Relaxed structures: YHSe2

In YHSe2, a fraction x of the Se atoms was replaced by Te. Every composition used one cell of 8 atoms with 4 of these sites, and the atoms and the lattice relaxed.

YHSe2 (P21/m), relaxed in vdW-DF2 (VASP):
{"group": "P2_1/m", "cell": {"a": 5.747, "b": 4.285, "c": 8.588, "beta": 90.14}, "sites": [["H", "2e", 0.0025, 0.25, 0.1143], ["Se", "2e", 0.2502, 0.25, 0.6043], ["Se", "2e", 0.2623, 0.25, 0.1257], ["Y", "2e", 0.2511, 0.75, 0.3631]]}

YHSe2 (P21/m), relaxed in LDA (CP2K):
{"group": "P2_1/m", "cell": {"a": 5.535, "b": 4.046, "c": 7.968, "beta": 90.69}, "sites": [["H", "2e", 0.0076, 0.75, 0.8911], ["Se", "2e", 0.2519, 0.25, 0.616], ["Se", "2e", 0.2612, 0.25, 0.1155], ["Y", "2e", 0.2483, 0.75, 0.3635]]}

Y2H2TeSe3 (Pm), relaxed in rVV10 (our DFT code):
{"group": "Pm", "cell": {"a": 5.92, "b": 4.227, "c": 8.245, "beta": 90.28}, "sites": [["H", "1a", 0.0181, 0, 0.0987], ["H", "1b", 0.9917, 0.5, 0.8881], ["Se", "1a", 0.2475, 0, 0.6199], ["Se", "1a", 0.2678, 0, 0.1251], ["Se", "1b", 0.7389, 0.5, 0.8853], ["Te", "1b", 0.7457, 0.5, 0.3651], ["Y", "1a", 0.7443, 0, 0.6458], ["Y", "1b", 0.246, 0.5, 0.372]]}

Y2H2TeSe3 (Pm), relaxed in r2SCAN+D3(BJ) (our DFT code):
{"group": "Pm", "cell": {"a": 5.873, "b": 4.194, "c": 8.269, "beta": 90.69}, "sites": [["H", "1a", 0.0136, 0, 0.1061], ["H", "1b", 0.9952, 0.5, 0.8821], ["Se", "1a", 0.2489, 0, 0.6163], ["Se", "1a", 0.2619, 0, 0.1303], ["Se", "1b", 0.7443, 0.5, 0.8798], ["Te", "1b", 0.7445, 0.5, 0.3685], ["Y", "1a", 0.7467, 0, 0.6442], ["Y", "1b", 0.2449, 0.5, 0.3727]]}

YHTeSe (Pm), relaxed in rVV10 (our DFT code):
{"group": "Pm", "cell": {"a": 5.922, "b": 4.288, "c": 8.606, "beta": 90.79}, "sites": [["H", "1a", 0.0137, 0, 0.1073], ["H", "1b", 0.0133, 0.5, 0.8961], ["Se", "1a", 0.2476, 0, 0.6066], ["Se", "1a", 0.2626, 0, 0.1371], ["Te", "1b", 0.7278, 0.5, 0.8889], ["Te", "1b", 0.7434, 0.5, 0.3643], ["Y", "1a", 0.7476, 0, 0.6286], ["Y", "1b", 0.2439, 0.5, 0.3713]]}

YHTeSe (Pm), relaxed in r2SCAN+D3(BJ) (our DFT code):
{"group": "Pm", "cell": {"a": 5.876, "b": 4.256, "c": 8.649, "beta": 91.12}, "sites": [["H", "1a", 0.0098, 0, 0.1154], ["H", "1b", 0.017, 0.5, 0.8887], ["Se", "1a", 0.2485, 0, 0.6028], ["Se", "1a", 0.2575, 0, 0.1427], ["Te", "1b", 0.7333, 0.5, 0.8835], ["Te", "1b", 0.7422, 0.5, 0.3679], ["Y", "1a", 0.7489, 0, 0.6271], ["Y", "1b", 0.2427, 0.5, 0.372]]}

YHTeSe (Pm), relaxed in vdW-DF2 (VASP):
{"group": "Pm", "cell": {"a": 6.015, "b": 4.401, "c": 8.994, "beta": 90.72}, "sites": [["H", "1a", 0.016, 0, 0.1149], ["H", "1b", 0.0131, 0.5, 0.889], ["Se", "1a", 0.2467, 0, 0.5979], ["Se", "1a", 0.2608, 0, 0.1455], ["Te", "1b", 0.7316, 0.5, 0.8799], ["Te", "1b", 0.743, 0.5, 0.3743], ["Y", "1a", 0.7453, 0, 0.6282], ["Y", "1b", 0.2434, 0.5, 0.3704]]}

YHTeSe (Pm), relaxed in LDA (CP2K):
{"group": "Pm", "cell": {"a": 5.771, "b": 4.146, "c": 8.391, "beta": 91.94}, "sites": [["H", "1a", 0.0009, 0, 0.1095], ["H", "1b", 0.0186, 0.5, 0.9026], ["Se", "1a", 0.2533, 0, 0.6098], ["Se", "1a", 0.256, 0, 0.1392], ["Te", "1b", 0.7291, 0.5, 0.8838], ["Te", "1b", 0.7418, 0.5, 0.3575], ["Y", "1a", 0.7568, 0, 0.6238], ["Y", "1b", 0.2435, 0.5, 0.3738]]}

Y2H2Te3Se (Pm), relaxed in rVV10 (our DFT code):
{"group": "Pm", "cell": {"a": 5.93, "b": 4.362, "c": 8.774, "beta": 90.36}, "sites": [["H", "1a", 0.9793, 0, 0.1173], ["H", "1b", 0.0124, 0.5, 0.9011], ["Se", "1b", 0.752, 0.5, 0.3885], ["Te", "1a", 0.2535, 0, 0.6257], ["Te", "1a", 0.2645, 0, 0.1151], ["Te", "1b", 0.7309, 0.5, 0.8719], ["Y", "1a", 0.7531, 0, 0.6121], ["Y", "1b", 0.2543, 0.5, 0.3682]]}

Y2H2Te3Se (Pm), relaxed in r2SCAN+D3(BJ) (our DFT code):
{"group": "Pm", "cell": {"a": 5.883, "b": 4.328, "c": 8.852, "beta": 90.76}, "sites": [["H", "1a", 0.9783, 0, 0.1226], ["H", "1b", 0.0158, 0.5, 0.8926], ["Se", "1b", 0.7501, 0.5, 0.3931], ["Te", "1a", 0.2541, 0, 0.6216], ["Te", "1a", 0.2616, 0, 0.1221], ["Te", "1b", 0.7355, 0.5, 0.8659], ["Y", "1a", 0.7535, 0, 0.6118], ["Y", "1b", 0.2512, 0.5, 0.3702]]}

YHTe2 (P21/m), relaxed in rVV10 (our DFT code):
{"group": "P2_1/m", "cell": {"a": 6.113, "b": 4.419, "c": 8.801, "beta": 90.92}, "sites": [["H", "2e", 0.0071, 0.75, 0.9013], ["Te", "2e", 0.2524, 0.25, 0.6286], ["Te", "2e", 0.2677, 0.25, 0.1215], ["Y", "2e", 0.2482, 0.75, 0.3732]]}

YHTe2 (P21/m), relaxed in r2SCAN+D3(BJ) (our DFT code):
{"group": "P2_1/m", "cell": {"a": 6.068, "b": 4.388, "c": 8.866, "beta": 91.16}, "sites": [["H", "2e", 0.0093, 0.75, 0.8937], ["Te", "2e", 0.2532, 0.25, 0.624], ["Te", "2e", 0.2639, 0.25, 0.1272], ["Y", "2e", 0.2472, 0.75, 0.3741]]}

YHTe2 (P21/m), relaxed in vdW-DF2 (VASP):
{"group": "P2_1/m", "cell": {"a": 6.218, "b": 4.547, "c": 9.251, "beta": 90.87}, "sites": [["H", "2e", 0.0054, 0.75, 0.8921], ["Te", "2e", 0.252, 0.25, 0.6165], ["Te", "2e", 0.2651, 0.25, 0.1308], ["Y", "2e", 0.2485, 0.75, 0.3719]]}
